Relaxed structures: In7P5As2

The P and As atoms of In7P5As2 were arranged in different patterns on the sites that they share. All patterns used one cell of 14 atoms with 7 of these sites, and the atoms and the lattice relaxed.

In7P5As2 (Imm2), Imm2 order with 48% unlike pairs, relaxed in PBEsol (VASP):
{"group": "Imm2", "cell": {"a": 4.202, "b": 29.396, "c": 5.934}, "sites": [["As", "4d", 0, 0.357, 0.2487], ["In", "2a", 0, 0, 0.9954], ["In", "4d", 0, 0.1421, 0.0111], ["In", "4d", 0, 0.2837, 0.9947], ["In", "4d", 0, 0.4303, 0.9956], ["P", "2b", 0, 0.5, 0.2503], ["P", "4d", 0, 0.07, 0.2502], ["P", "4d", 0, 0.2142, 0.2504]]}

In7P5As2 (Imm2), Imm2 order with 43% unlike pairs, relaxed in PBEsol (VASP):
{"group": "Imm2", "cell": {"a": 4.202, "b": 29.399, "c": 5.934}, "sites": [["As", "4d", 0, 0.4271, 0.2494], ["In", "2b", 0, 0.5, 0.9951], ["In", "4d", 0, 0.0719, 0.011], ["In", "4d", 0, 0.2141, 0.9954], ["In", "4d", 0, 0.354, 0.9952], ["P", "2a", 0, 0, 0.2513], ["P", "4d", 0, 0.1441, 0.2499], ["P", "4d", 0, 0.2843, 0.2494]]}
